Trigonal BeHg2Mg2Te5 from first principles

This crystal was built from BeHg2Zn2Te5 (R3m; itself made from HgTe by substitution) by replacing Zn by Mg.

PBE: plane-wave DFT (Quantum ESPRESSO), gave the structure
PET-OMAD-S: machine-learned potential, relaxed for itself
r2SCAN: meta-GGA DFT (VASP), at the PBE geometry

Computing times, on virtual CPUs of a shared server
Method | k-points | One run
PBE (Quantum ESPRESSO) | 7×7×7 | 4.9 min on 8 CPUs
r2SCAN (VASP) | 7×7×7 | not given
PET-OMAD-S | n/a | under 1 s on 1 CPU
One run is the wall time to compute the 10-atom cell from scratch, at fixed geometry with those k-points, plus any analysis of its bands, orbitals and charges, which differs between methods.

Spin-orbit coupling is left out of the properties listed below, though the crystal holds Hg and Te.

The crystal is trigonal (R3m). Its primitive cell in extended XYZ format, in Å:
10
Lattice="-4.5289 0 0 2.2644 -3.9221 0 2.2644 1.3074 18.6489" pbc="T T T"
Be 0 0 11.152
Mg 2.264 -1.307 14.667
Mg 0 -2.615 7.725
Te 0 -2.615 15.641
Te 2.264 -1.307 11.843
Te 0 0 8.709
Te 0 -2.615 4.915
Te -2.264 -1.307 0.958
Hg 0 -2.615 18.498
Hg -2.264 -1.307 3.799

Mg has 4 Te at 2.79 to 2.82 Å; Be has 4 Te at 2.44 to 2.70 Å; Hg has 4 Te at 2.84 to 2.86 Å.

At 0 K, PET-OMAD-S finds a vibration that is very soft or unstable.

Property | PBE | PET-OMAD-S | r2SCAN
Band gap (eV) | 0.23 | n/a | 0.56
Formation energy (eV/atom) | −0.414 | −0.394 | n/a
Volume per atom (Å³) | 33.13 | 31.58 | n/a
Bulk modulus (GPa) | n/a | 40 | n/a

The PBE gap is so narrow that the bands may be crossed or inverted.